Relaxed structures: CdAl2O4

In CdAl2O4, one Cd atom in 4 was replaced by Li or Cu. All runs used one cell of 28 atoms, in which the atoms and the lattice relaxed.

CdAl2O4 (I41/amd), relaxed in PBE (VASP):
{"group": "I4_1/amd", "origin": 2, "cell": {"a": 5.994, "c": 8.476}, "sites": [["Al", "8d", 0, 0, 0.5], ["Cd", "4a", 0, 0.25, 0.875], ["O", "16h", 0, 0.0409, 0.2704]]}

Li substituting for Cd in CdAl2O4 (I41/amd), 1 in 4, spin-polarized, relaxed in PBE (VASP):
{"group": "P-4m2", "cell": {"a": 5.931, "c": 8.395}, "sites": [["Al", "4j", 0, 0.2586, 0.3792], ["Al", "4k", 0.2533, 0.5, 0.1324], ["Cd", "1a", 0, 0, 0], ["Cd", "2g", 0, 0.5, 0.7473], ["Li", "1c", 0.5, 0.5, 0.5], ["O", "4j", 0, 0.2071, 0.6055], ["O", "4j", 0, 0.2911, 0.1484], ["O", "4k", 0.2208, 0.5, 0.3628], ["O", "4k", 0.2889, 0.5, 0.8965]]}

Cu substituting for Cd in CdAl2O4 (I41/amd), 1 in 4, spin-polarized, relaxed in PBE (VASP):
{"group": "P-4m2", "cell": {"a": 5.952, "c": 8.379}, "sites": [["Al", "4j", 0, 0.2506, 0.3795], ["Al", "4k", 0.2527, 0.5, 0.1285], ["Cd", "1a", 0, 0, 0], ["Cd", "2g", 0, 0.5, 0.7477], ["Cu", "1c", 0.5, 0.5, 0.5], ["O", "4j", 0, 0.2076, 0.606], ["O", "4j", 0, 0.2922, 0.1499], ["O", "4k", 0.219, 0.5, 0.3662], ["O", "4k", 0.2901, 0.5, 0.8953]]}
